BaSrZnGa (R3m)

BaSrZnGa was built from BaSrZnAl (R3m) by replacing Al by Ga.

The geometry is from r2SCAN (our DFT code, 500 eV cutoff) under symmetry constraints. Values from PBEsol (our DFT code) follow a separate relaxation.

Computing times, on virtual CPUs of a shared AMD EPYC server
Method | k-points | One run
r2SCAN (our DFT code) | 10×10×10 | 94 s on 1 CPU
PBEsol (our DFT code) | 10×10×10 | 55 s on 1 CPU
r2SCAN+D3(BJ) (GPAW) | 10×10×10 | not given
HSE06 (our DFT code) | 8×8×8 | 41 s on 8 CPUs
One run is the wall time to compute the 4-atom cell from scratch, at fixed geometry with those k-points, plus any analysis of its bands, orbitals and charges, which differs between methods.

The plasma energy is the unscreened one, from the bands' slopes on the Fermi surface, which was sampled on a fine grid of its own, and not on the k-mesh. It is not the plasmon's energy, which is shifted by transitions between bands. Among metals that have been measured, Drude fits to optical data mostly come within 10% of such values for simple and noble metals. They are up to about 40% lower for transition metals and their compounds, and lower still for strongly correlated ones. The mean over directions is a root mean square, and can be far from the value in any one direction: here the values in the basal plane and along c differ by a factor of up to 2.4. The resistivity is only the part that phonons cause in a perfect, ordered crystal, by the Boltzmann equation with harmonic phonons and no thermal expansion. In tests, half of 74 compounds measured 1.1 to 2 times r2SCAN's value, or 1.2 to 2.1 times PBEsol's, in part from their defects. A quarter measured more, carbides often several times as much, and a few about a third less than was computed. With a mean free path under about 3 nm a real metal's resistivity begins to saturate. That is left out, and may be why PBEsol puts titanium's and vanadium's about 25% high. Vanadium's is 60% high in r2SCAN, which makes its coupling too strong. The mean over directions is the inverse of the mean conductivity, and is near a polycrystal's value.

The crystal is trigonal (R3m). Its primitive cell in extended XYZ format, in Å:
4
Lattice="-4.4652 0 0 2.2326 -3.867 0 2.2326 1.289 8.6398" pbc="T T T"
Ga 0 0 6.252
Zn 2.233 -1.289 6.226
Sr 0 -2.578 4.131
Ba 0 -2.578 8.58

Property | r2SCAN | PBEsol
Formation energy (eV/atom) | −0.339 | −0.279
Volume per atom (Å³) | 37.30 | 35.24
Resistivity from phonons at 300 K (mean over directions), in μΩ cm | 112 | 151
Drude plasma energy (mean over directions), in eV | 2.64 | 2.58

It has no band gap in r2SCAN. It has none in HSE06 either. Local-orbital LDA in the program SIESTA disagrees on the volume per atom, giving 32.60 Å³.

At 0 K, r2SCAN finds no imaginary vibration in a supercell of 256 atoms.